Crystal record: Li2H6S3O (Cm)

Li2H6S3O was derived from LiH3O2 (C2/m) by replacing 75% of the O by S in an ordered pattern.

The geometry is from HSE06+D3 (VASP, 520 eV cutoff) under symmetry constraints. Values from r2SCAN+D3(BJ) (VASP), the machine-learned potential MACE-MPA-0+D3(BJ) and rev-vdW-DF2 (VASP) follow a separate relaxation.

Computing times, on virtual CPUs of a shared Intel Xeon server
Method | k-points | One run
HSE06+D3 (VASP) | 3×3×5 | 5.2 min on 4 CPUs
rev-vdW-DF2 (VASP) | 5×5×8 | 2.9 min on 1 CPU
r2SCAN+D3(BJ) (VASP) | 5×5×8 | 5.3 min on 1 CPU
HSEsol (VASP) | 3×3×5 | 92 s on 8 CPUs
HSE06+BSE (VASP) | 4×4×8 | 21 min on 16 CPUs
MACE-MPA-0+D3(BJ) | n/a | under 1 s on 1 CPU
One run is the wall time to compute the 12-atom cell from scratch, at fixed geometry with those k-points, plus any analysis of its bands, orbitals and charges, which differs between methods. Semilocal runs correct the energies, forces and stresses of HSE06+D3 (VASP) for a coarse k-mesh, and a single run's time leaves them out. The time of a method with +BSE in its name includes its semilocal bands and screening, but not the run whose gap it borrows.

A machine-learned potential finds that this structure, once disturbed, distorts and gains at least 49 meV per atom. The formation energy's elemental references include the S8 molecule. HSE06+D3 (VASP): In tests on layered crystals, this functional mostly had a layer's own lattice within 1%, but put the layers 2 to 3% too far apart. The HSE06+D3 k-mesh is coarse, which can put its gap about 0.05 eV off.

{"space_group": "Cm (No. 8)", "abc_angstrom": [8.591, 9.754, 4.16], "angles": [90, 107.11, 90], "sites": [["H", "2a", 0.7472, 0, 0.1933], ["H", "2a", 0.2575, 0, 0.9144], ["H", "4b", 0.3672, 0.1361, 0.3481], ["H", "4b", 0.1071, 0.3696, 0.6197], ["Li", "4b", 0.0365, 0.1336, 0.0101], ["S", "4b", 0.4909, 0.2271, 0.4719], ["S", "2a", 0.7918, 0, 0.9112], ["O", "2a", 0.2002, 0, 0.0814]]}

At 0 K, MACE-MPA-0+D3(BJ) finds a vibration that is very soft or unstable.

Property | HSE06+D3 | r2SCAN+D3(BJ) | MACE-MPA-0+D3(BJ) | rev-vdW-DF2
Band gap (eV) | 4.82 | 4.12 | n/a | 3.39
Formation energy (eV/atom) | n/a | −0.698 | −0.728 | −0.652
Volume per atom (Å³) | 13.88 | 13.18 | 13.06 | 13.71
Harmonic-mean electron mass (m_e) | 0.581 | 0.608 | n/a | 0.562

In HSE06+D3 the gap is direct; the valence edge is mainly S p. Excitons were added by the Bethe-Salpeter equation (HSE06+BSE, in VASP), on PBEsol bands moved rigidly to the gap of HSE06+D3. In tests, such excitons' binding energies lay up to 35% above those of published calculations. The ions are held still. In a polar crystal their screening weakens the real binding, at times severalfold if it is well under 1 eV. The equation's k-mesh and limited bands can put its refractive index 5% off, or 10% near the absorption edge. HSE06's gap is often 1 to 3 eV too narrow in a wide-gap crystal, and about 1 eV in a thin film, which puts the excitons too low by as much, and an index up to 15% too high. In HSE06+BSE, the lowest direct exciton's binding energy is 0.71 eV, the lowest bright exciton's energy is 4.11 eV and the mean refractive index at 589 nm is 1.96. The binding energy counts from the smallest direct gap, and that exciton is bright.